Relaxed structures: MgCrGaS4

One point defect at a time was put into MgCrGaS4: Mg vacancy; Cr vacancy; Ga-on-Cr antisite. The perfect cell has 28 atoms. Its lattice was held, and the atoms relaxed.

MgCrGaS4 (Imma), spin-polarized, relaxed in r2SCAN:
{"group": "Imma", "cell": {"a": 7.22, "b": 7.229, "c": 10.283}, "sites": [["Cr", "4a", 0, 0, 0], ["Ga", "4d", 0.25, 0.25, 0.75], ["Mg", "4e", 0, 0.25, 0.3738], ["S", "8h", 0, 0.0209, 0.7647], ["S", "8i", 0.2248, 0.25, 0.9897]]}

MgCrGaS4 (Imma), spin-polarized, relaxed in PBEsol:
{"group": "Imma", "cell": {"a": 7.159, "b": 7.162, "c": 10.247}, "sites": [["Cr", "4d", 0.25, 0.25, 0.75], ["Ga", "4b", 0, 0, 0.5], ["Mg", "4e", 0, 0.25, 0.1237], ["S", "8h", 0, 0.0281, 0.74], ["S", "8i", 0.2302, 0.25, 0.5177]]}

MgCrGaS4 (Imma), spin-polarized, relaxed in r2SCAN+rVV10:
{"group": "Imma", "cell": {"a": 7.196, "b": 7.206, "c": 10.254}, "sites": [["Cr", "4a", 0, 0, 0], ["Ga", "4d", 0.25, 0.25, 0.75], ["Mg", "4e", 0, 0.25, 0.3738], ["S", "8h", 0, 0.0206, 0.7646], ["S", "8i", 0.2251, 0.25, 0.9897]]}

A neutral Mg vacancy in MgCrGaS4 (Imma), 28-atom cell, spin-polarized, relaxed in r2SCAN:
27
Lattice="0 7.2293 0 7.2198 0 0 0 0 -10.2829" pbc="T T T"
S 1.584 5.422 -10.195
S 5.636 5.422 -10.195
S 0 3.747 -7.879
S 0 7.097 -7.879
Ga 1.762 5.422 -7.735
Ga 5.458 5.422 -7.735
S 3.61 3.821 -7.545
S 3.61 7.023 -7.545
Mg 0 1.807 -6.428
Cr 3.61 3.626 -5.215
S 1.966 5.422 -5.243
S 5.254 5.422 -5.243
Cr 3.61 7.218 -5.215
S 2.002 1.807 -5.049
S 5.218 1.807 -5.049
Mg 0 5.422 -3.799
S 3.61 0.132 -2.746
S 3.61 3.483 -2.746
Ga 1.847 1.807 -2.497
Ga 5.373 1.807 -2.497
S 0 0.176 -2.414
S 0 3.439 -2.414
Mg 3.61 5.422 -1.263
S 1.677 1.807 -0.068
S 5.543 1.807 -0.068
Cr 0 0.113 -0.017
Cr 0 3.502 -0.017

A neutral Mg vacancy in MgCrGaS4 (Imma), 28-atom cell, spin-polarized, relaxed in PBEsol:
27
Lattice="0 7.1587 0 7.1622 0 0 0 0 -10.2469" pbc="T T T"
S 1.532 5.369 -10.168
S 5.63 5.369 -10.168
S 0 3.705 -7.882
S 0 7.033 -7.882
Ga 1.776 5.369 -7.718
Ga 5.386 5.369 -7.718
S 3.581 3.743 -7.49
S 3.581 6.995 -7.49
Mg 0 1.79 -6.413
Cr 3.581 3.587 -5.222
S 1.973 5.369 -5.222
S 5.189 5.369 -5.222
Cr 3.581 7.151 -5.222
S 2.011 1.79 -5.03
S 5.151 1.79 -5.03
Mg 0 5.369 -3.772
S 3.581 0.117 -2.773
S 3.581 3.462 -2.773
Ga 1.835 1.79 -2.492
Ga 5.327 1.79 -2.492
S 0 0.176 -2.368
S 0 3.403 -2.368
Mg 3.581 5.369 -1.248
Cr 0 0.149 -0.005
S 1.665 1.79 -0.041
S 5.498 1.79 -0.041
Cr 0 3.43 -0.005

A neutral Mg vacancy in MgCrGaS4 (Imma), 28-atom cell, spin-polarized, relaxed in r2SCAN+rVV10:
27
Lattice="0 7.2055 0 7.1957 0 0 0 0 -10.2543" pbc="T T T"
S 1.571 5.404 -10.17
S 5.624 5.404 -10.17
S 0 3.731 -7.857
S 0 7.077 -7.857
Ga 1.762 5.404 -7.717
Ga 5.433 5.404 -7.717
S 3.598 3.795 -7.538
S 3.598 7.014 -7.538
Mg 0 1.801 -6.408
Cr 3.598 3.612 -5.207
S 1.957 5.404 -5.233
S 5.239 5.404 -5.233
Cr 3.598 7.196 -5.207
S 1.993 1.801 -5.033
S 5.203 1.801 -5.033
Mg 0 5.404 -3.786
S 3.598 0.125 -2.74
S 3.598 3.477 -2.74
Ga 1.846 1.801 -2.487
Ga 5.35 1.801 -2.487
S 0 0.178 -2.403
S 0 3.425 -2.403
Mg 3.598 5.404 -1.253
S 1.698 1.801 -0.051
S 5.498 1.801 -0.051
Cr 0 0.129 -0.014
Cr 0 3.474 -0.014

A neutral Cr vacancy in MgCrGaS4 (Imma), 28-atom cell, spin-polarized, relaxed in r2SCAN:
{"group": "P2/m", "cell": {"a": 7.229, "b": 7.22, "c": 10.283, "beta": 90.0}, "sites": [["Cr", "1a", 0, 0, 0], ["Cr", "1f", 0, 0.5, 0.5], ["Cr", "1h", 0.5, 0.5, 0.5], ["Ga", "4o", 0.2531, 0.2427, 0.254], ["Mg", "2m", 0.2645, 0, 0.6292], ["Mg", "2n", 0.244, 0.5, 0.8665], ["S", "2m", 0.0132, 0, 0.2364], ["S", "2m", 0.471, 0, 0.2289], ["S", "2n", 0.0249, 0.5, 0.2699], ["S", "2n", 0.4785, 0.5, 0.2639], ["S", "4o", 0.2168, 0.2382, 0.0144], ["S", "4o", 0.2507, 0.2754, 0.4921]]}

A neutral Cr vacancy in MgCrGaS4 (Imma), 28-atom cell, spin-polarized, relaxed in PBEsol:
{"group": "P2/m", "cell": {"a": 7.159, "b": 7.162, "c": 10.247, "beta": 90.0}, "sites": [["Cr", "1a", 0, 0, 0], ["Cr", "1f", 0, 0.5, 0.5], ["Cr", "1h", 0.5, 0.5, 0.5], ["Ga", "4o", 0.2551, 0.2435, 0.2495], ["Mg", "2m", 0.2636, 0, 0.6281], ["Mg", "2n", 0.2421, 0.5, 0.8708], ["S", "2m", 0.0121, 0, 0.2325], ["S", "2m", 0.4746, 0, 0.2262], ["S", "2n", 0.0236, 0.5, 0.2734], ["S", "2n", 0.4819, 0.5, 0.268], ["S", "4o", 0.2226, 0.2326, 0.0137], ["S", "4o", 0.2508, 0.2786, 0.491]]}

A neutral Cr vacancy in MgCrGaS4 (Imma), 28-atom cell, spin-polarized, relaxed in r2SCAN+rVV10 (doubtful):
{"group": "P2/m", "cell": {"a": 7.206, "b": 7.196, "c": 10.254, "beta": 90.0}, "sites": [["Cr", "1a", 0, 0, 0], ["Cr", "1f", 0, 0.5, 0.5], ["Cr", "1h", 0.5, 0.5, 0.5], ["Ga", "4o", 0.2517, 0.2435, 0.2517], ["Mg", "2m", 0.2666, 0, 0.6294], ["Mg", "2n", 0.2446, 0.5, 0.8675], ["S", "2m", 0.0113, 0, 0.2363], ["S", "2m", 0.4707, 0, 0.2261], ["S", "2n", 0.0224, 0.5, 0.2714], ["S", "2n", 0.4783, 0.5, 0.2638], ["S", "4o", 0.215, 0.2391, 0.0137], ["S", "4o", 0.2509, 0.2747, 0.4914]]}

A neutral Ga-on-Cr antisite in MgCrGaS4 (Imma), 28-atom cell, spin-polarized, relaxed in r2SCAN:
{"group": "P2/m", "cell": {"a": 7.229, "b": 7.22, "c": 10.283, "beta": 90.0}, "sites": [["Cr", "1a", 0, 0, 0], ["Cr", "1f", 0, 0.5, 0.5], ["Cr", "1h", 0.5, 0.5, 0.5], ["Ga", "1d", 0.5, 0, 0], ["Ga", "4o", 0.2497, 0.2501, 0.2501], ["Mg", "2m", 0.2492, 0, 0.6247], ["Mg", "2n", 0.2486, 0.5, 0.8731], ["S", "2m", 0.0202, 0, 0.2354], ["S", "2m", 0.4784, 0, 0.2392], ["S", "2n", 0.0212, 0.5, 0.2652], ["S", "2n", 0.4794, 0.5, 0.2645], ["S", "4o", 0.2466, 0.2271, 0.0106], ["S", "4o", 0.2498, 0.2757, 0.4895]]}

A neutral Ga-on-Cr antisite in MgCrGaS4 (Imma), 28-atom cell, spin-polarized, relaxed in PBEsol:
{"group": "P2/m", "cell": {"a": 7.159, "b": 7.162, "c": 10.247, "beta": 90.0}, "sites": [["Cr", "1a", 0, 0, 0], ["Cr", "1f", 0, 0.5, 0.5], ["Cr", "1h", 0.5, 0.5, 0.5], ["Ga", "1d", 0.5, 0, 0], ["Ga", "4o", 0.2492, 0.2503, 0.2501], ["Mg", "2m", 0.2486, 0, 0.6239], ["Mg", "2n", 0.2484, 0.5, 0.8725], ["S", "2m", 0.0186, 0, 0.2324], ["S", "2m", 0.4785, 0, 0.239], ["S", "2n", 0.02, 0.5, 0.2686], ["S", "2n", 0.4803, 0.5, 0.2676], ["S", "4o", 0.2439, 0.2259, 0.0107], ["S", "4o", 0.2496, 0.2789, 0.4897]]}

A neutral Ga-on-Cr antisite in MgCrGaS4 (Imma), 28-atom cell, spin-polarized, relaxed in r2SCAN+rVV10:
{"group": "P2/m", "cell": {"a": 7.206, "b": 7.196, "c": 10.254, "beta": 90.0}, "sites": [["Cr", "1a", 0, 0, 0], ["Cr", "1f", 0, 0.5, 0.5], ["Cr", "1h", 0.5, 0.5, 0.5], ["Ga", "1d", 0.5, 0, 0], ["Ga", "4o", 0.2497, 0.2501, 0.25], ["Mg", "2m", 0.2491, 0, 0.6247], ["Mg", "2n", 0.2487, 0.5, 0.8731], ["S", "2m", 0.0199, 0, 0.2355], ["S", "2m", 0.4788, 0, 0.2392], ["S", "2n", 0.0209, 0.5, 0.2652], ["S", "2n", 0.4798, 0.5, 0.2645], ["S", "4o", 0.2466, 0.2274, 0.0105], ["S", "4o", 0.2498, 0.2754, 0.4895]]}
